Relaxed structures: Ta6FeP2

Shear strain was applied to Ta6FeP2 between [1-100] and [11-20]. The strain is the decrease of the right angle between them, in hundredths of a radian. Only the atoms relaxed in the strained cells.

Ta6FeP2 (P-62m), relaxed in r2SCAN:
{"group": "P-62m", "cell": {"a": 6.896, "c": 3.409}, "sites": [["Fe", "1a", 0, 0, 0], ["P", "2d", "1/3", "2/3", 0.5], ["Ta", "3f", 0, 0.5843, 0], ["Ta", "3g", 0, 0.2524, 0.5]]}

Ta6FeP2 (P-62m), relaxed in r2SCAN+SOC:
{"group": "P-62m", "cell": {"a": 6.892, "c": 3.41}, "sites": [["Fe", "1a", 0, 0, 0], ["P", "2d", "1/3", "2/3", 0.5], ["Ta", "3f", 0, 0.5847, 0], ["Ta", "3g", 0, 0.2523, 0.5]]}

Ta6FeP2 (P-62m), relaxed in HSE12s+SOC:
{"group": "P-62m", "cell": {"a": 6.875, "c": 3.401}, "sites": [["Fe", "1a", 0, 0, 0], ["P", "2d", "1/3", "2/3", 0.5], ["Ta", "3f", 0, 0.5832, 0], ["Ta", "3g", 0, 0.2512, 0.5]]}

Ta6FeP2 (P-62m), +1.12% shear strain between [1-100] and [11-20], relaxed in r2SCAN:
{"group": "Pm", "cell": {"a": 6.862, "b": 3.409, "c": 6.895, "beta": 119.52}, "sites": [["Fe", "1a", 0.9999, 0, 0.9999], ["P", "1b", 0.3329, 0.5, 0.6664], ["P", "1b", 0.6662, 0.5, 0.3332], ["Ta", "1a", 0.0007, 0, 0.5847], ["Ta", "1a", 0.4157, 0, 0.4154], ["Ta", "1a", 0.5845, 0, 0.0004], ["Ta", "1b", 0.2524, 0.5, 0.9999], ["Ta", "1b", 0.7477, 0.5, 0.7477], ["Ta", "1b", 0.9999, 0.5, 0.2523]]}

Ta6FeP2 (P-62m), +1.12% shear strain between [1-100] and [11-20], relaxed in PBEsol:
{"group": "Pm", "cell": {"a": 6.834, "b": 3.383, "c": 6.868, "beta": 119.52}, "sites": [["Fe", "1a", 0, 0, 0.9999], ["P", "1b", 0.3329, 0.5, 0.6664], ["P", "1b", 0.6662, 0.5, 0.3332], ["Ta", "1a", 0.0005, 0, 0.5857], ["Ta", "1a", 0.4147, 0, 0.4144], ["Ta", "1a", 0.5856, 0, 0.0004], ["Ta", "1b", 0.253, 0.5, 0], ["Ta", "1b", 0.7472, 0.5, 0.7472], ["Ta", "1b", 0, 0.5, 0.2529]]}

Ta6FeP2 (P-62m), +1.12% shear strain between [1-100] and [11-20], relaxed in r2SCAN+SOC:
{"group": "Pm", "cell": {"a": 6.858, "b": 3.41, "c": 6.892, "beta": 119.52}, "sites": [["Fe", "1a", 0.9998, 0, 0.9999], ["P", "1b", 0.3329, 0.5, 0.6664], ["P", "1b", 0.6662, 0.5, 0.3331], ["Ta", "1a", 0.0009, 0, 0.5851], ["Ta", "1a", 0.4154, 0, 0.415], ["Ta", "1a", 0.5848, 0, 0.0005], ["Ta", "1b", 0.2523, 0.5, 0.9999], ["Ta", "1b", 0.7477, 0.5, 0.7477], ["Ta", "1b", 0.9999, 0.5, 0.2523]]}

Ta6FeP2 (P-62m), +1.12% shear strain between [1-100] and [11-20], relaxed in HSE06:
{"group": "Pm", "cell": {"a": 6.851, "b": 3.401, "c": 6.884, "beta": 119.52}, "sites": [["Fe", "1a", 0.9997, 0, 0.9999], ["P", "1b", 0.333, 0.5, 0.6665], ["P", "1b", 0.6662, 0.5, 0.333], ["Ta", "1a", 0.0013, 0, 0.5842], ["Ta", "1a", 0.4168, 0, 0.416], ["Ta", "1a", 0.5836, 0, 0.0005], ["Ta", "1b", 0.2509, 0.5, 0.9999], ["Ta", "1b", 0.7489, 0.5, 0.749], ["Ta", "1b", 0.9997, 0.5, 0.2509]]}

Ta6FeP2 (P-62m), +1.12% shear strain between [1-100] and [11-20], relaxed in HSE12s+SOC:
{"group": "Pm", "cell": {"a": 6.842, "b": 3.4, "c": 6.876, "beta": 119.52}, "sites": [["Fe", "1a", 0.9995, 0, 0.9998], ["P", "1b", 0.3331, 0.5, 0.6665], ["P", "1b", 0.6663, 0.5, 0.3332], ["Ta", "1a", 0.0014, 0, 0.584], ["Ta", "1a", 0.4168, 0, 0.4161], ["Ta", "1a", 0.5833, 0, 0.0007], ["Ta", "1b", 0.2511, 0.5, 0.9998], ["Ta", "1b", 0.7487, 0.5, 0.7488], ["Ta", "1b", 0.9997, 0.5, 0.2511]]}

Ta6FeP2 (P-62m), +2.25% shear strain between [1-100] and [11-20], relaxed in r2SCAN:
{"group": "Pm", "cell": {"a": 6.828, "b": 3.409, "c": 6.896, "beta": 119.03}, "sites": [["Fe", "1a", 0.9999, 0, 0.9999], ["P", "1b", 0.3324, 0.5, 0.6661], ["P", "1b", 0.6658, 0.5, 0.333], ["Ta", "1a", 0.0013, 0, 0.585], ["Ta", "1a", 0.4158, 0, 0.4151], ["Ta", "1a", 0.5848, 0, 0.0012], ["Ta", "1b", 0.2525, 0.5, 0.9998], ["Ta", "1b", 0.7478, 0.5, 0.7478], ["Ta", "1b", 0.9998, 0.5, 0.2522]]}

Ta6FeP2 (P-62m), +2.25% shear strain between [1-100] and [11-20], relaxed in PBEsol:
{"group": "Pm", "cell": {"a": 6.801, "b": 3.383, "c": 6.868, "beta": 119.03}, "sites": [["Fe", "1a", 0.9999, 0, 0.9998], ["P", "1b", 0.3324, 0.5, 0.6661], ["P", "1b", 0.6658, 0.5, 0.333], ["Ta", "1a", 0.0009, 0, 0.5858], ["Ta", "1a", 0.4147, 0, 0.4142], ["Ta", "1a", 0.586, 0, 0.0012], ["Ta", "1b", 0.2531, 0.5, 0.9999], ["Ta", "1b", 0.7473, 0.5, 0.7473], ["Ta", "1b", 0, 0.5, 0.2528]]}

Ta6FeP2 (P-62m), +2.25% shear strain between [1-100] and [11-20], relaxed in r2SCAN+SOC:
{"group": "Pm", "cell": {"a": 6.824, "b": 3.41, "c": 6.892, "beta": 119.03}, "sites": [["Fe", "1a", 0.9996, 0, 0.9998], ["P", "1b", 0.3325, 0.5, 0.6661], ["P", "1b", 0.6657, 0.5, 0.3329], ["Ta", "1a", 0.0017, 0, 0.5855], ["Ta", "1a", 0.4155, 0, 0.4146], ["Ta", "1a", 0.5852, 0, 0.0014], ["Ta", "1b", 0.2524, 0.5, 0.9998], ["Ta", "1b", 0.7477, 0.5, 0.7478], ["Ta", "1b", 0.9998, 0.5, 0.2522]]}

Ta6FeP2 (P-62m), +2.25% shear strain between [1-100] and [11-20], relaxed in HSE06:
{"group": "Pm", "cell": {"a": 6.817, "b": 3.401, "c": 6.885, "beta": 119.03}, "sites": [["Fe", "1a", 0.9994, 0, 0.9999], ["P", "1b", 0.3326, 0.5, 0.6664], ["P", "1b", 0.6657, 0.5, 0.3327], ["Ta", "1a", 0.0026, 0, 0.5848], ["Ta", "1a", 0.417, 0, 0.4156], ["Ta", "1a", 0.5835, 0, 0.0008], ["Ta", "1b", 0.2508, 0.5, 0.9998], ["Ta", "1b", 0.7489, 0.5, 0.7491], ["Ta", "1b", 0.9995, 0.5, 0.2509]]}

Ta6FeP2 (P-62m), +2.25% shear strain between [1-100] and [11-20], relaxed in HSE12s+SOC:
{"group": "Pm", "cell": {"a": 6.809, "b": 3.4, "c": 6.876, "beta": 119.03}, "sites": [["Fe", "1a", 0.9991, 0, 0.9996], ["P", "1b", 0.3329, 0.5, 0.6663], ["P", "1b", 0.666, 0.5, 0.333], ["Ta", "1a", 0.0024, 0, 0.5845], ["Ta", "1a", 0.4168, 0, 0.4156], ["Ta", "1a", 0.5836, 0, 0.0015], ["Ta", "1b", 0.2511, 0.5, 0.9997], ["Ta", "1b", 0.7487, 0.5, 0.7489], ["Ta", "1b", 0.9995, 0.5, 0.251]]}

Ta6FeP2 (P-62m), +3.38% shear strain between [1-100] and [11-20], relaxed in r2SCAN:
{"group": "Pm", "cell": {"a": 6.795, "b": 3.409, "c": 6.896, "beta": 118.54}, "sites": [["Fe", "1a", 0.9999, 0, 0.9996], ["P", "1b", 0.3319, 0.5, 0.6656], ["P", "1b", 0.6653, 0.5, 0.3328], ["Ta", "1a", 0.0012, 0, 0.5848], ["Ta", "1a", 0.4157, 0, 0.4146], ["Ta", "1a", 0.5858, 0, 0.0029], ["Ta", "1b", 0.2526, 0.5, 0.9996], ["Ta", "1b", 0.7478, 0.5, 0.7479], ["Ta", "1b", 0.9998, 0.5, 0.2521]]}

Ta6FeP2 (P-62m), +3.38% shear strain between [1-100] and [11-20], relaxed in PBEsol:
{"group": "Pm", "cell": {"a": 6.767, "b": 3.383, "c": 6.869, "beta": 118.54}, "sites": [["Fe", "1a", 0.9999, 0, 0.9994], ["P", "1b", 0.3319, 0.5, 0.6656], ["P", "1b", 0.6653, 0.5, 0.3329], ["Ta", "1a", 0.0003, 0, 0.5852], ["Ta", "1a", 0.4146, 0, 0.4137], ["Ta", "1a", 0.5875, 0, 0.0037], ["Ta", "1b", 0, 0.5, 0.2526], ["Ta", "1b", 0.2533, 0.5, 0.9995], ["Ta", "1b", 0.7473, 0.5, 0.7473]]}

Ta6FeP2 (P-62m), +3.38% shear strain between [1-100] and [11-20], relaxed in r2SCAN+SOC:
{"group": "Pm", "cell": {"a": 6.791, "b": 3.41, "c": 6.892, "beta": 118.54}, "sites": [["Fe", "1a", 0.9995, 0, 0.9993], ["P", "1b", 0.3319, 0.5, 0.6657], ["P", "1b", 0.6653, 0.5, 0.3328], ["Ta", "1a", 0.0012, 0, 0.585], ["Ta", "1a", 0.4154, 0, 0.414], ["Ta", "1a", 0.5867, 0, 0.004], ["Ta", "1b", 0.2525, 0.5, 0.9995], ["Ta", "1b", 0.7476, 0.5, 0.7478], ["Ta", "1b", 0.9998, 0.5, 0.252]]}

Ta6FeP2 (P-62m), +3.38% shear strain between [1-100] and [11-20], relaxed in HSE06:
{"group": "Pm", "cell": {"a": 6.784, "b": 3.401, "c": 6.885, "beta": 118.54}, "sites": [["Fe", "1a", 0.9993, 0, 0.9999], ["P", "1b", 0.3323, 0.5, 0.6661], ["P", "1b", 0.6652, 0.5, 0.3324], ["Ta", "1a", 0.0031, 0, 0.5851], ["Ta", "1a", 0.4171, 0, 0.4154], ["Ta", "1a", 0.5837, 0, 0.0012], ["Ta", "1b", 0.2508, 0.5, 0.9997], ["Ta", "1b", 0.749, 0.5, 0.7493], ["Ta", "1b", 0.9994, 0.5, 0.2509]]}

Ta6FeP2 (P-62m), +3.38% shear strain between [1-100] and [11-20], relaxed in HSE12s+SOC:
{"group": "Pm", "cell": {"a": 6.775, "b": 3.4, "c": 6.876, "beta": 118.54}, "sites": [["Fe", "1a", 0.9987, 0, 0.9993], ["P", "1b", 0.3326, 0.5, 0.666], ["P", "1b", 0.6656, 0.5, 0.3329], ["Ta", "1a", 0.0024, 0, 0.5843], ["Ta", "1a", 0.4167, 0, 0.4152], ["Ta", "1a", 0.5846, 0, 0.0031], ["Ta", "1b", 0.2511, 0.5, 0.9994], ["Ta", "1b", 0.7487, 0.5, 0.7488], ["Ta", "1b", 0.9995, 0.5, 0.2509]]}
